Relaxed structures: Hf6NiTe2

One point defect at a time was put into Hf6NiTe2: Hf vacancy (11-fold site); Ni-on-Hf antisite (14-fold site); Te interstitial. The perfect cell has 27 atoms. Its lattice was held, and the atoms relaxed.

Hf6NiTe2 (P31m), relaxed in r2SCAN:
{"group": "P31m", "cell": {"a": 7.604, "c": 3.665}, "sites": [["Hf", "3c", 0, 0.2372, 0.4999], ["Hf", "3c", 0, 0.5973, 0.9999], ["Ni", "1a", 0, 0, 0.0005], ["Te", "2b", "1/3", "2/3", 0.5]]}

Hf6NiTe2 (P31m), relaxed in PBEsol:
{"group": "P31m", "cell": {"a": 7.565, "c": 3.615}, "sites": [["Hf", "3c", 0, 0.2386, 0.4998], ["Hf", "3c", 0, 0.5981, 0.9999], ["Ni", "1a", 0, 0, 0.0006], ["Te", "2b", "1/3", "2/3", 0.5001]]}

A neutral Hf vacancy (11-fold site) in Hf6NiTe2 (P31m), 27-atom cell, relaxed in r2SCAN:
26
Lattice="-3.8021 -6.5854 -3.6646 -3.8021 6.5854 -3.6646 7.6042 0 -3.6646" pbc="T T T"
Hf -0.899 -1.572 -9.227
Hf 1.811 -0.007 -9.227
Hf -0.913 1.582 -9.133
Ni 3.763 -6.519 -7.334
Hf 1.542 -2.67 -7.332
Hf -3.005 0.045 -7.319
Ni 0.013 -0.022 -7.342
Hf 1.464 2.624 -7.319
Te -3.853 -2.202 -5.569
Te 3.834 2.236 -5.569
Te -0.005 -4.397 -5.499
Te 3.811 -2.194 -5.499
Hf -0.897 -1.575 -5.496
Hf 1.813 -0.01 -5.496
Hf -0.898 1.556 -5.464
Te -3.781 2.247 -5.42
Te -0.056 4.398 -5.42
Hf -2.273 -3.944 -3.664
Hf 1.542 -2.67 -3.658
Hf -3.05 -0.048 -3.675
Hf 4.552 -0.004 -3.664
Hf 1.566 2.617 -3.675
Ni 0.006 -0.011 -3.647
Hf -0.915 1.585 -1.909
Hf -0.892 -1.561 -1.766
Hf 1.798 -0.008 -1.766

A neutral Hf vacancy (11-fold site) in Hf6NiTe2 (P31m), 27-atom cell, relaxed in PBEsol:
26
Lattice="-3.7824 -6.5513 -3.6152 -3.7824 6.5513 -3.6152 7.5648 0 -3.6152" pbc="T T T"
Hf -0.903 -1.572 -9.105
Hf 1.813 -0.004 -9.105
Hf -0.915 1.584 -9.01
Ni 3.742 -6.481 -7.234
Hf 1.532 -2.653 -7.23
Hf -2.988 0.043 -7.219
Ni 0.014 -0.024 -7.246
Hf 1.457 2.609 -7.219
Te -3.836 -2.194 -5.498
Te 3.818 2.225 -5.498
Te -0.006 -4.374 -5.425
Te 3.791 -2.182 -5.425
Hf -0.901 -1.576 -5.423
Hf 1.816 -0.008 -5.423
Hf -0.899 1.557 -5.387
Te -3.758 2.237 -5.342
Te -0.058 4.373 -5.342
Hf -2.261 -3.924 -3.613
Hf 1.532 -2.653 -3.611
Hf -3.032 -0.051 -3.629
Ni 0.011 -0.019 -3.596
Hf 4.528 -0.004 -3.613
Hf 1.56 2.6 -3.629
Hf -0.916 1.587 -1.887
Hf -0.893 -1.562 -1.74
Hf 1.799 -0.008 -1.74

A neutral Ni-on-Hf antisite (14-fold site) in Hf6NiTe2 (P31m), 27-atom cell, relaxed in r2SCAN:
27
Lattice="-3.8021 -6.5854 -3.6646 -3.8021 6.5854 -3.6646 7.6042 0 -3.6646" pbc="T T T"
Ni -0.009 0.015 -10.963
Hf -0.908 -1.571 -9.14
Hf 1.815 0.001 -9.14
Hf -0.9 1.56 -9.136
Hf 1.527 -2.645 -7.279
Hf -3.082 0.009 -7.302
Ni 0.012 -0.02 -7.313
Hf 1.533 2.674 -7.302
Te -0.013 -4.408 -5.501
Te -3.85 -2.271 -5.493
Te 3.824 -2.193 -5.501
Hf -0.927 -1.575 -5.502
Hf 1.827 0.015 -5.502
Hf -0.911 1.578 -5.513
Te -3.825 2.234 -5.501
Te 3.892 2.199 -5.493
Te -0.022 4.429 -5.501
Hf -2.332 -3.981 -3.676
Hf 1.509 -2.614 -3.703
Hf -3.02 0.032 -3.679
Ni -0.01 0.018 -3.709
Hf 4.614 0.029 -3.676
Hf 1.483 2.631 -3.679
Hf -2.287 3.962 -3.682
Hf -0.904 -1.483 -1.849
Hf 1.736 0.041 -1.849
Ni -0.771 1.335 -1.833

A neutral Ni-on-Hf antisite (14-fold site) in Hf6NiTe2 (P31m), 27-atom cell, relaxed in PBEsol:
27
Lattice="-3.7824 -6.5513 -3.6152 -3.7824 6.5513 -3.6152 7.5648 0 -3.6152" pbc="T T T"
Ni -0.01 0.017 -10.819
Hf -0.906 -1.574 -9.018
Hf 1.816 -0.003 -9.018
Hf -0.899 1.557 -9.017
Hf 1.517 -2.627 -7.189
Hf -3.06 0.008 -7.2
Ni 0.009 -0.016 -7.213
Hf 1.523 2.653 -7.2
Te -0.008 -4.385 -5.427
Te -3.829 -2.272 -5.422
Te 3.802 -2.186 -5.427
Hf -0.928 -1.577 -5.425
Hf 1.83 0.015 -5.425
Hf -0.912 1.58 -5.434
Te -3.804 2.221 -5.425
Te 3.882 2.18 -5.422
Te -0.021 4.405 -5.425
Ni -0.014 0.025 -3.655
Hf -2.316 -3.965 -3.625
Hf 1.498 -2.594 -3.647
Hf -3.002 0.022 -3.635
Hf 4.592 0.023 -3.625
Hf 1.482 2.611 -3.635
Hf -2.279 3.947 -3.63
Hf -0.904 -1.482 -1.824
Hf 1.735 0.042 -1.824
Ni -0.794 1.376 -1.806

A neutral Te interstitial in Hf6NiTe2 (P31m), 27-atom cell, relaxed in r2SCAN:
28
Lattice="-3.8021 -6.5854 -3.6646 -3.8021 6.5854 -3.6646 7.6042 0 -3.6646" pbc="T T T"
Ni -0.152 0.051 -10.869
Hf -1.011 -1.616 -9.127
Hf 1.728 0.013 -9.146
Hf -0.991 1.686 -9.096
Hf 1.459 -2.693 -7.356
Ni -0.2 0.02 -7.422
Hf 1.464 2.739 -7.351
Hf -3.153 0.026 -7.315
Hf 1.716 0.09 -5.946
Hf -1.062 -1.64 -5.716
Hf -1.023 1.673 -5.629
Te -0.104 -4.403 -5.496
Te -3.885 -2.179 -5.506
Te 3.655 -2.084 -5.453
Te -3.903 2.178 -5.473
Te 3.74 2.182 -5.517
Te -0.112 4.469 -5.529
Hf 1.27 -2.749 -3.663
Ni 2.449 -0.513 -3.685
Te -0.034 -0.071 -3.693
Hf -3.09 -0.009 -3.712
Hf 1.465 2.562 -3.687
Hf -2.331 -3.823 -3.603
Hf 4.728 0.138 -3.629
Hf -2.328 3.868 -3.638
Hf -1.038 -1.632 -1.662
Hf -0.966 1.653 -1.747
Hf 1.707 0.063 -1.419

A neutral Te interstitial in Hf6NiTe2 (P31m), 27-atom cell, relaxed in PBEsol:
28
Lattice="-3.7824 -6.5513 -3.6152 -3.7824 6.5513 -3.6152 7.5648 0 -3.6152" pbc="T T T"
Ni -0.157 0.057 -10.686
Hf 1.74 0.011 -9.018
Ni -0.212 0.02 -7.352
Hf 1.444 -2.682 -7.26
Hf 1.45 2.729 -7.252
Hf -3.132 0.021 -7.211
Hf 1.709 0.087 -5.891
Hf -1.056 -1.641 -5.644
Hf -1.02 1.675 -5.567
Te -0.116 4.447 -5.452
Hf 2.781 -4.842 -5.354
Te -0.113 -4.386 -5.424
Te -3.862 -2.17 -5.43
Te 3.641 -2.063 -5.382
Te 3.717 2.149 -5.442
Te -3.88 2.164 -5.395
Hf 2.767 4.911 -5.388
Te -0.034 -0.059 -3.65
Hf -3.054 -0.018 -3.665
Hf -2.321 -3.806 -3.551
Hf 1.262 -2.724 -3.616
Ni 2.445 -0.481 -3.634
Hf 4.726 0.127 -3.577
Hf 1.449 2.547 -3.639
Hf -2.32 3.847 -3.582
Hf -0.959 1.651 -1.719
Hf -1.024 -1.63 -1.64
Hf 1.693 0.06 -1.379
